Relaxed structures: Ni5Cu2Ga

One point defect at a time was put into Ni5Cu2Ga: Ni vacancy (next to 4 Ga and 8 Ni); Ga vacancy. The perfect cell has 32 atoms. Its lattice was held, and the atoms relaxed.

Ni5Cu2Ga (I4/mmm), spin-polarized, relaxed in r2SCAN:
{"group": "I4/mmm", "cell": {"a": 3.583, "c": 13.706}, "sites": [["Cu", "4e", 0, 0, 0.2495], ["Ga", "2b", 0, 0, 0.5], ["Ni", "2a", 0, 0, 0], ["Ni", "8g", 0, 0.5, 0.1241]]}

Ni5Cu2Ga (I4/mmm), spin-polarized, relaxed in PBEsol:
{"group": "I4/mmm", "cell": {"a": 3.564, "c": 13.71}, "sites": [["Cu", "4e", 0, 0, 0.2497], ["Ga", "2b", 0, 0, 0.5], ["Ni", "2a", 0, 0, 0], ["Ni", "8g", 0, 0.5, 0.1245]]}

A neutral Ni vacancy (next to 4 Ga and 8 Ni) in Ni5Cu2Ga (I4/mmm), 32-atom cell, spin-polarized, relaxed in r2SCAN:
{"group": "C2/m", "cell": {"a": 10.133, "b": 10.133, "c": 7.306, "beta": 110.29}, "sites": [["Cu", "4i", 0.1246, 0, 0.4995], ["Cu", "4i", 0.1251, 0.5, 0.4998], ["Cu", "8j", 0.1252, 0.2498, 0.5009], ["Ga", "4g", 0, 0.2458, 0], ["Ga", "4i", 0.2456, 0, 0.9998], ["Ni", "2b", 0, 0.5, 0], ["Ni", "4e", 0.25, 0.25, 0], ["Ni", "8j", 0.062, 0.1239, 0.7534], ["Ni", "8j", 0.0632, 0.3751, 0.753], ["Ni", "8j", 0.1855, 0.1239, 0.2469], ["Ni", "8j", 0.1867, 0.3751, 0.2469]]}

A neutral Ni vacancy (next to 4 Ga and 8 Ni) in Ni5Cu2Ga (I4/mmm), 32-atom cell, spin-polarized, relaxed in PBEsol:
{"group": "C2/m", "cell": {"a": 10.081, "b": 10.081, "c": 7.304, "beta": 110.19}, "sites": [["Cu", "4i", 0.1248, 0, 0.4999], ["Cu", "4i", 0.1251, 0.5, 0.4998], ["Cu", "8j", 0.1251, 0.2499, 0.5004], ["Ga", "4g", 0, 0.2458, 0], ["Ga", "4i", 0.2456, 0, 0.9996], ["Ni", "2b", 0, 0.5, 0], ["Ni", "4e", 0.25, 0.25, 0], ["Ni", "8j", 0.0617, 0.1238, 0.7528], ["Ni", "8j", 0.0633, 0.375, 0.7525], ["Ni", "8j", 0.1856, 0.1237, 0.2474], ["Ni", "8j", 0.1869, 0.3749, 0.2473]]}

A neutral Ga vacancy in Ni5Cu2Ga (I4/mmm), 32-atom cell, spin-polarized, relaxed in r2SCAN:
{"group": "C2/m", "cell": {"a": 10.133, "b": 10.133, "c": 7.306, "beta": 110.29}, "sites": [["Cu", "4i", 0.1246, 0, 0.5012], ["Cu", "4i", 0.1258, 0.5, 0.5006], ["Cu", "8j", 0.1251, 0.2493, 0.5007], ["Ga", "2b", 0, 0.5, 0], ["Ga", "4e", 0.25, 0.25, 0], ["Ni", "4g", 0, 0.2458, 0], ["Ni", "4i", 0.2459, 0, 0.0003], ["Ni", "8j", 0.0609, 0.1217, 0.7577], ["Ni", "8j", 0.0636, 0.3743, 0.7529], ["Ni", "8j", 0.1824, 0.1219, 0.243], ["Ni", "8j", 0.1871, 0.3743, 0.2465]]}

A neutral Ga vacancy in Ni5Cu2Ga (I4/mmm), 32-atom cell, spin-polarized, relaxed in PBEsol:
{"group": "C2/m", "cell": {"a": 10.081, "b": 10.081, "c": 7.304, "beta": 110.19}, "sites": [["Cu", "4i", 0.1244, 0, 0.5009], ["Cu", "4i", 0.126, 0.5, 0.5007], ["Cu", "8j", 0.1252, 0.2491, 0.5008], ["Ga", "2b", 0, 0.5, 0], ["Ga", "4e", 0.25, 0.25, 0], ["Ni", "4g", 0, 0.2462, 0], ["Ni", "4i", 0.2463, 0, 0.0003], ["Ni", "8j", 0.0611, 0.1219, 0.7577], ["Ni", "8j", 0.0635, 0.3743, 0.7522], ["Ni", "8j", 0.1825, 0.122, 0.2431], ["Ni", "8j", 0.1872, 0.3743, 0.247]]}
